Monoclinic ScSbSeTe2 from first principles

ScSbSeTe2 was built from BiSbSeTe2 (C2/m; itself made from Sb2SeTe2 by substitution) by rearranging the Sb and Bi atoms into a pattern of space group C2/m, then replacing Bi by Sc.

The geometry is from PBE+D3(BJ) (VASP, 450 eV cutoff) under symmetry constraints.

Computing times, on virtual CPUs of a shared server
Method | k-points | One run
PBE+D3(BJ) (VASP) | 7×4×7 | 5.2 min on 2 CPUs
One run is the wall time to compute the 10-atom cell from scratch, at fixed geometry with those k-points, plus any analysis of its bands, orbitals and charges, which differs between methods.

Spin-orbit coupling is left out of the properties listed below, though the crystal holds Te.

The crystal is monoclinic, C2/m (No. 12), with a = 19.831 Å, b = 4.046 Å, c = 7.117 Å, β = 96.5°. Its sites are Se 2b (0, 1/2, 0), 2c (0, 0, 1/2); Sb 4i (0.0978, 0, 0.194); Sc 4i (0.4213, 0, 0.300); Te 4i (0.8298, 0, 0.131), 4i (0.3240, 0, 0.583). Sc has 3 Se at 2.78 to 2.84 and 3 Te at 2.89 to 2.94 Å; Sb has 3 Se at 3.03 to 3.07 and 3 Te at 2.86 to 2.91 Å.

Property | PBE+D3(BJ)
Band gap (eV) | 0.05
Formation energy (eV/atom) | −0.761
Volume per atom (Å³) | 28.37

The PBE+D3(BJ) gap is so narrow that the bands may be crossed or inverted.